Relaxed structures: TiCoSi

One point defect at a time was put into TiCoSi: Ti vacancy; Co-on-Ti antisite; Si-on-Co antisite. The perfect cell has 24 atoms. Its lattice was held, and the atoms relaxed.

A neutral Ti vacancy in TiCoSi (P4/nmm), 24-atom cell, relaxed in r2SCAN:
{"group": "I4mm", "cell": {"a": 7.204, "c": 12.141}, "sites": [["Co", "8d", 0, 0.2503, 0.5033], ["Co", "8d", 0, 0.2517, 0.996], ["Si", "2a", 0, 0, 0.3897], ["Si", "2a", 0, 0, 0.8805], ["Si", "4b", 0, 0.5, 0.3838], ["Si", "8c", 0.2392, 0.2392, 0.1173], ["Ti", "2a", 0, 0, 0.6586], ["Ti", "4b", 0, 0.5, 0.1609], ["Ti", "8c", 0.2477, 0.2477, 0.3379]]}

A neutral Ti vacancy in TiCoSi (P4/nmm), 24-atom cell, relaxed in PBEsol:
{"group": "I4mm", "cell": {"a": 7.167, "c": 12.106}, "sites": [["Co", "8d", 0, 0.25, 0.5031], ["Co", "8d", 0, 0.2511, 0.9962], ["Si", "2a", 0, 0, 0.3871], ["Si", "2a", 0, 0, 0.8792], ["Si", "4b", 0, 0.5, 0.3831], ["Si", "8c", 0.2392, 0.2392, 0.1184], ["Ti", "2a", 0, 0, 0.6594], ["Ti", "4b", 0, 0.5, 0.1616], ["Ti", "8c", 0.2481, 0.2481, 0.3375]]}

A neutral Co-on-Ti antisite in TiCoSi (P4/nmm), 24-atom cell, spin-polarized, relaxed in r2SCAN:
{"group": "I4mm", "cell": {"a": 7.204, "c": 12.141}, "sites": [["Co", "2a", 0, 0, 0.1742], ["Co", "8d", 0, 0.2481, 0.9982], ["Co", "8d", 0, 0.2489, 0.5009], ["Si", "2a", 0, 0, 0.3834], ["Si", "2a", 0, 0, 0.8792], ["Si", "4b", 0, 0.5, 0.3856], ["Si", "8c", 0.2448, 0.2448, 0.1164], ["Ti", "2a", 0, 0, 0.6623], ["Ti", "4b", 0, 0.5, 0.1631], ["Ti", "8c", 0.2479, 0.2479, 0.3353]]}

A neutral Co-on-Ti antisite in TiCoSi (P4/nmm), 24-atom cell, spin-polarized, relaxed in PBEsol:
{"group": "I4mm", "cell": {"a": 7.167, "c": 12.106}, "sites": [["Co", "2a", 0, 0, 0.1738], ["Co", "8d", 0, 0.2463, 0.9984], ["Co", "8d", 0, 0.2482, 0.5008], ["Si", "2a", 0, 0, 0.3785], ["Si", "2a", 0, 0, 0.8774], ["Si", "4b", 0, 0.5, 0.3853], ["Si", "8c", 0.2437, 0.2437, 0.118], ["Ti", "2a", 0, 0, 0.6625], ["Ti", "4b", 0, 0.5, 0.1637], ["Ti", "8c", 0.2483, 0.2483, 0.3352]]}

A neutral Si-on-Co antisite in TiCoSi (P4/nmm), 24-atom cell, relaxed in r2SCAN:
{"group": "I-4m2", "cell": {"a": 7.204, "c": 12.141}, "sites": [["Co", "2b", 0, 0, 0.5], ["Co", "4f", 0, 0.5, 0.0036], ["Co", "8g", 0.2423, 0.2423, 0], ["Si", "2a", 0, 0, 0], ["Si", "8i", 0, 0.2557, 0.6133], ["Si", "8i", 0, 0.259, 0.1259], ["Ti", "8i", 0, 0.2391, 0.3383], ["Ti", "8i", 0, 0.2518, 0.8301]]}

A neutral Si-on-Co antisite in TiCoSi (P4/nmm), 24-atom cell, relaxed in PBEsol:
{"group": "I-4m2", "cell": {"a": 7.167, "c": 12.106}, "sites": [["Co", "2b", 0, 0, 0.5], ["Co", "4f", 0, 0.5, 0.0031], ["Co", "8g", 0.2423, 0.2423, 0], ["Si", "2a", 0, 0, 0], ["Si", "8i", 0, 0.2555, 0.6144], ["Si", "8i", 0, 0.2596, 0.1269], ["Ti", "8i", 0, 0.2395, 0.3382], ["Ti", "8i", 0, 0.2512, 0.8302]]}
